Monoclinic HfNb3N4 from first principles

This crystal was derived from HfNb3N4 (Imm2; itself made from NbN by substitution) by rearranging the Nb and Hf atoms into a pattern of space group C2/c.

Method
r2SCAN: meta-GGA DFT (VASP), gave the structure
PBE: plane-wave DFT (VASP), relaxed for itself
PET-OMat-S: machine-learned potential, relaxed for itself

Computing times, on virtual CPUs of a shared server
Method | k-points | One run
r2SCAN (VASP) | 6×6×6 | not given
r2SCAN (GPAW) | 6×6×6 | 31 min on 8 CPUs
PBE (VASP) | 6×6×6 | not given
r2SCAN+rVV10 (VASP) | 6×6×6 | not given
PET-OMat-S | n/a | under 1 s on 1 CPU
One run is the wall time to compute the 16-atom cell from scratch, at fixed geometry with those k-points, plus any analysis of its bands, orbitals and charges, which differs between methods.

The density of states is a broadened average over interpolated bands, and can be 20% or more from the value at the Fermi level itself. The k-mesh alone can make changes of about 3% in the density of states, so its trend here is hardly resolved.

Properties
Method | Formation energy (eV/atom) | Volume per atom (Å³) | Bulk modulus (GPa) | Density of states within 0.4 eV of E_F (states/eV per atom)
r2SCAN | −1.499 | 10.85 | n/a | 0.29
PBE | −1.287 | 10.94 | n/a | 0.31
PET-OMat-S | −1.252 | 11.10 | 304 | n/a

It has no band gap in r2SCAN, and the states at the Fermi level are mainly Nb d.

Stability
At 0 K, PET-OMat-S finds no imaginary vibration at the zone centre.

Structure
data_HfNb3N4
_symmetry_space_group_name_H-M 'C2/c'
_symmetry_Int_Tables_number 15
_cell_length_a 6.014
_cell_length_b 10.423
_cell_length_c 6.303
_cell_angle_alpha 90
_cell_angle_beta 118.48
_cell_angle_gamma 90
loop_
_atom_site_label
_atom_site_fract_x
_atom_site_fract_y
_atom_site_fract_z
N1 0.1235 0.6237 0
N2 0.374 0.3753 0.0016
Nb1 0.2512 0.4581 0.2492
Nb2 0 0.7092 0.25
Hf1 0 0.2081 0.25